Relaxed structures: MnTe

Biaxial strain was applied to MnTe in the (0001) plane. Positive strain is tensile. The atoms and the rest of the lattice relaxed, so that the only stress is the imposed one.

MnTe (P63/mmc), -1.2% biaxial strain in the (0001) plane, spin-polarized, relaxed in LDA (VASP):
{"group": "P6_3/mmc", "cell": {"a": 3.91, "c": 5.138}, "sites": [["Mn", "2a", 0, 0, 0], ["Te", "2c", "1/3", "2/3", 0.25]]}

MnTe (P63/mmc), +1.2% biaxial strain in the (0001) plane, spin-polarized, relaxed in LDA (VASP):
{"group": "P6_3/mmc", "cell": {"a": 4.004, "c": 5.06}, "sites": [["Mn", "2a", 0, 0, 0], ["Te", "2c", "1/3", "2/3", 0.25]]}

MnTe (P63/mmc), +2.4% biaxial strain in the (0001) plane, spin-polarized, relaxed in LDA (VASP):
{"group": "P6_3/mmc", "cell": {"a": 4.052, "c": 5.027}, "sites": [["Mn", "2a", 0, 0, 0], ["Te", "2c", "1/3", "2/3", 0.25]]}

MnTe (P63/mmc), +2.4% biaxial strain in the (0001) plane, other dimensions held, spin-polarized, relaxed in LDA (VASP):
{"group": "P6_3/mmc", "cell": {"a": 4.052, "c": 5.095}, "sites": [["Mn", "2a", 0, 0, 0], ["Te", "2c", "1/3", "2/3", 0.25]]}
